Relaxed structures: La2Pd4BiSb3

One point defect at a time was put into La2Pd4BiSb3: Pd-on-Sb antisite (5-fold site); Sb interstitial. The perfect cell has 30 atoms. Its lattice was held, and the atoms relaxed.

La2Pd4BiSb3 (P-4m2), relaxed in r2SCAN:
{"group": "P-4m2", "cell": {"a": 4.697, "c": 10.625}, "sites": [["Bi", "1c", 0.5, 0.5, 0.5], ["La", "2g", 0, 0.5, 0.7665], ["Pd", "1a", 0, 0, 0], ["Pd", "1b", 0.5, 0.5, 0], ["Pd", "2g", 0, 0.5, 0.3678], ["Sb", "1d", 0, 0, 0.5], ["Sb", "2g", 0, 0.5, 0.1244]]}

La2Pd4BiSb3 (P-4m2), relaxed in PBEsol:
{"group": "P-4m2", "cell": {"a": 4.644, "c": 10.553}, "sites": [["Bi", "1c", 0.5, 0.5, 0.5], ["La", "2g", 0, 0.5, 0.7659], ["Pd", "1a", 0, 0, 0], ["Pd", "1b", 0.5, 0.5, 0], ["Pd", "2g", 0, 0.5, 0.3668], ["Sb", "1d", 0, 0, 0.5], ["Sb", "2g", 0, 0.5, 0.1241]]}

La2Pd4BiSb3 (P-4m2), relaxed in r2SCAN+D3(BJ)-ATM:
{"group": "P-4m2", "cell": {"a": 4.677, "c": 10.589}, "sites": [["Bi", "1c", 0.5, 0.5, 0.5], ["La", "2g", 0, 0.5, 0.7658], ["Pd", "1a", 0, 0, 0], ["Pd", "1b", 0.5, 0.5, 0], ["Pd", "2g", 0, 0.5, 0.3676], ["Sb", "1d", 0, 0, 0.5], ["Sb", "2g", 0, 0.5, 0.1245]]}

A neutral Pd-on-Sb antisite (5-fold site) in La2Pd4BiSb3 (P-4m2), 30-atom cell, relaxed in r2SCAN:
30
Lattice="4.6974 4.6974 0 -4.6974 9.3947 0 0 0 10.625" pbc="T T T"
Pd -0.001 4.975 0.027
Pd 2.077 7.055 0.04
Pd 0 9.395 0
Pd -2.077 11.735 0.04
Pd 0.001 13.815 0.027
Sb 2.349 4.697 1.247
Sb -2.324 4.684 1.276
Sb -2.373 9.408 1.276
La 0 2.349 2.294
La -0.013 7.066 2.504
La 0.013 11.724 2.504
Pd -2.293 4.673 3.869
Pd 2.349 4.697 3.852
Pd -2.405 9.419 3.869
Sb 0 9.395 5.217
Bi 2.247 2.364 5.327
Sb 0.032 4.679 5.338
Sb 4.665 4.716 5.338
Bi -2.349 7.046 5.277
Bi 2.45 7.03 5.327
Pd 0.036 7.072 6.61
Pd -0.036 11.717 6.61
Pd 0 2.349 7.001
La -2.199 4.563 8.181
La -2.499 9.529 8.181
La 2.349 4.697 8.274
Sb -0.116 7.176 9.166
Sb 0.116 11.613 9.166
Pd 0 2.349 9.685
Pd -2.349 7.046 10.604

A neutral Pd-on-Sb antisite (5-fold site) in La2Pd4BiSb3 (P-4m2), 30-atom cell, relaxed in PBEsol:
30
Lattice="4.6444 4.6444 0 -4.6444 9.2888 0 0 0 10.5525" pbc="T T T"
Pd -0.001 4.912 0.007
Pd 2.06 6.975 0.02
Pd 0 9.289 0.017
Pd -2.06 11.603 0.02
Pd 0.001 13.665 0.007
Sb 2.322 4.644 1.236
Sb -2.294 4.627 1.268
Sb -2.351 9.306 1.268
La 0 2.322 2.28
La -0.006 6.981 2.494
La 0.006 11.597 2.494
Pd -2.261 4.616 3.833
Pd 2.322 4.644 3.816
Pd -2.384 9.317 3.833
Bi -2.322 6.967 5.233
Sb 0 9.289 5.169
Bi 2.222 2.337 5.294
Sb 0.032 4.625 5.308
Sb 4.612 4.664 5.308
Bi 2.422 6.951 5.294
Pd 0.031 6.999 6.575
Pd -0.031 11.578 6.575
Pd 0 2.322 6.972
La -2.165 4.504 8.127
La -2.479 9.429 8.127
La 2.322 4.644 8.218
Sb -0.124 7.104 9.105
Sb 0.124 11.473 9.105
Pd 0 2.322 9.629
Pd -2.322 6.967 10.548

A neutral Pd-on-Sb antisite (5-fold site) in La2Pd4BiSb3 (P-4m2), 30-atom cell, relaxed in r2SCAN+D3(BJ)-ATM:
30
Lattice="4.6766 4.6766 0 -4.6766 9.3532 0 0 0 10.5893" pbc="T T T"
Pd 0 4.946 0.02
Pd 2.074 7.023 0.033
Pd 0 9.353 0.005
Pd -2.074 11.683 0.033
Pd 0 13.76 0.02
Sb 2.338 4.677 1.244
Sb -2.312 4.662 1.274
Sb -2.364 9.368 1.274
La 0 2.338 2.304
La -0.01 7.033 2.501
La 0.01 11.674 2.501
Pd 2.338 4.677 3.837
Pd -2.279 4.65 3.855
Pd -2.398 9.38 3.855
Sb 0 9.353 5.195
Bi 2.237 2.355 5.311
Sb 0.033 4.657 5.325
Sb 4.644 4.696 5.325
Bi -2.338 7.015 5.256
Bi 2.439 6.999 5.311
Pd 0.034 7.044 6.59
Pd -0.034 11.663 6.59
Pd 0 2.338 6.982
La -2.195 4.55 8.143
La -2.481 9.48 8.143
La 2.338 4.677 8.237
Sb -0.116 7.144 9.136
Sb 0.116 11.562 9.136
Pd 0 2.338 9.649
Pd -2.338 7.015 10.573

A neutral Sb interstitial in La2Pd4BiSb3 (P-4m2), 30-atom cell, relaxed in r2SCAN:
31
Lattice="4.6974 4.6974 0 -4.6974 9.3947 0 0 0 10.625" pbc="T T T"
Pd -2.507 7.055 0.037
Sb 2.607 4.594 1.133
Sb -2.134 4.704 1.2
Sb -2.157 9.383 1.328
La 0.113 2.082 2.255
La 0.118 7.3 2.299
La 0.118 11.736 2.434
Pd 2.74 4.734 3.707
Pd 2.128 9.355 3.754
Sb 0.101 4.676 3.902
Pd -2.272 9.407 3.904
Bi 2.344 2.45 5.267
Bi -2.175 6.966 5.268
Bi 2.425 7.027 5.265
Sb -4.537 9.31 5.261
Sb -0.008 9.481 5.277
Sb 0.039 4.696 6.619
Pd 0.092 11.746 6.634
Pd 0.046 2.042 6.796
Pd 0.129 7.344 6.804
La -2.315 9.402 8.097
La 2.637 4.711 8.265
La 2.128 9.4 8.255
Sb -0.042 11.756 9.21
Sb -0.043 2.381 9.36
Sb -0.151 7.117 9.365
Pd -4.371 9.364 10.508
Pd -2.383 11.632 10.539
Pd 0.247 4.75 10.557
Pd 2.215 7.022 10.604
Pd 0.17 9.503 10.607

A neutral Sb interstitial in La2Pd4BiSb3 (P-4m2), 30-atom cell, relaxed in PBEsol:
31
Lattice="4.6444 4.6444 0 -4.6444 9.2888 0 0 0 10.5525" pbc="T T T"
Pd -2.5 6.977 0.048
Sb 2.601 4.553 1.114
Sb -2.063 4.652 1.192
Sb -2.11 9.288 1.31
La 0.12 2.062 2.236
La 0.123 7.22 2.288
La 0.121 11.607 2.426
Pd 2.711 4.681 3.664
Pd 2.103 9.251 3.713
Sb 0.101 4.622 3.885
Pd -2.247 9.3 3.863
Bi 2.307 2.433 5.228
Bi -2.137 6.876 5.233
Bi 2.402 6.947 5.225
Sb -4.485 9.2 5.223
Sb -0.01 9.377 5.238
Sb 0.033 4.64 6.599
Pd 0.093 11.613 6.606
Pd 0.052 2.011 6.763
Pd 0.135 7.266 6.769
La -2.294 9.295 8.031
La 2.616 4.655 8.207
La 2.084 9.293 8.198
Sb -0.068 11.61 9.16
Sb -0.084 2.362 9.299
Sb -0.186 7.022 9.3
Pd -4.305 9.26 10.425
Pd 0.274 4.69 10.471
Pd 2.158 6.958 10.533
Pd 0.2 9.372 10.54
Pd -2.39 11.515 10.465

A neutral Sb interstitial in La2Pd4BiSb3 (P-4m2), 30-atom cell, relaxed in r2SCAN+D3(BJ)-ATM:
31
Lattice="4.6766 4.6766 0 -4.6766 9.3532 0 0 0 10.5893" pbc="T T T"
Pd -2.495 7.021 0.038
Sb 2.593 4.566 1.129
Sb -2.124 4.679 1.196
Sb -2.151 9.338 1.326
La 0.111 2.072 2.25
La 0.116 7.265 2.295
La 0.116 11.683 2.436
Pd 2.729 4.716 3.692
Pd 2.117 9.314 3.738
Sb 0.1 4.653 3.888
Pd -2.262 9.367 3.89
Bi 2.331 2.443 5.249
Bi 2.416 6.997 5.247
Sb -4.516 9.269 5.243
Bi -2.159 6.933 5.251
Sb -0.008 9.439 5.259
Sb 0.037 4.676 6.598
Pd 0.094 11.694 6.612
Pd 0.047 2.032 6.775
Pd 0.133 7.314 6.785
La -2.303 9.362 8.06
La 2.625 4.692 8.23
La 2.121 9.359 8.228
Sb -0.04 11.707 9.176
Sb -0.042 2.376 9.328
Sb -0.152 7.088 9.334
Pd 0.242 4.733 10.523
Pd -4.356 9.326 10.472
Pd -2.367 11.572 10.498
Pd 2.21 6.985 10.568
Pd 0.162 9.467 10.575
